Relaxed structures: La2Ni2GaAs

Biaxial strain was applied to La2Ni2GaAs in the (001) plane. Positive strain is tensile. Indices refer to the conventional cell of the ordered crystal (Imm2). The atoms and the rest of the lattice relaxed, so that the only stress is the imposed one.

La2Ni2GaAs (Imm2), relaxed in PBEsol (VASP):
{"group": "Imm2", "cell": {"a": 4.088, "b": 4.122, "c": 14.497}, "sites": [["As", "2b", 0, 0.5, 0.5418], ["Ga", "2a", 0, 0, 0.7928], ["La", "2a", 0, 0, 0.3786], ["La", "2b", 0, 0.5, 0.1195], ["Ni", "2a", 0, 0, 0.9596], ["Ni", "2b", 0, 0.5, 0.7077]]}

La2Ni2GaAs (Imm2), +0.5% biaxial strain in the (001) plane, relaxed in PBEsol (VASP):
{"group": "Imm2", "cell": {"a": 4.108, "b": 4.143, "c": 14.411}, "sites": [["As", "2b", 0, 0.5, 0.5418], ["Ga", "2a", 0, 0, 0.7927], ["La", "2a", 0, 0, 0.3778], ["La", "2b", 0, 0.5, 0.1189], ["Ni", "2a", 0, 0, 0.9604], ["Ni", "2b", 0, 0.5, 0.7084]]}

La2Ni2GaAs (Imm2), +1% biaxial strain in the (001) plane, relaxed in PBEsol (VASP):
{"group": "Imm2", "cell": {"a": 4.129, "b": 4.163, "c": 14.329}, "sites": [["As", "2b", 0, 0.5, 0.5418], ["Ga", "2a", 0, 0, 0.7926], ["La", "2a", 0, 0, 0.377], ["La", "2b", 0, 0.5, 0.1183], ["Ni", "2a", 0, 0, 0.9611], ["Ni", "2b", 0, 0.5, 0.7091]]}

La2Ni2GaAs (Imm2), +1.5% biaxial strain in the (001) plane, relaxed in PBEsol (VASP):
{"group": "Imm2", "cell": {"a": 4.149, "b": 4.184, "c": 14.251}, "sites": [["As", "2a", 0, 0, 0.5419], ["Ga", "2b", 0, 0.5, 0.7925], ["La", "2a", 0, 0, 0.1178], ["La", "2b", 0, 0.5, 0.3764], ["Ni", "2a", 0, 0, 0.7097], ["Ni", "2b", 0, 0.5, 0.9617]]}

La2Ni2GaAs (Imm2), +1.5% biaxial strain in the (001) plane, other dimensions held, relaxed in PBEsol (VASP):
{"group": "Imm2", "cell": {"a": 4.149, "b": 4.184, "c": 14.497}, "sites": [["As", "2a", 0, 0, 0.5418], ["Ga", "2b", 0, 0.5, 0.7926], ["La", "2a", 0, 0, 0.1184], ["La", "2b", 0, 0.5, 0.3776], ["Ni", "2a", 0, 0, 0.7087], ["Ni", "2b", 0, 0.5, 0.9607]]}
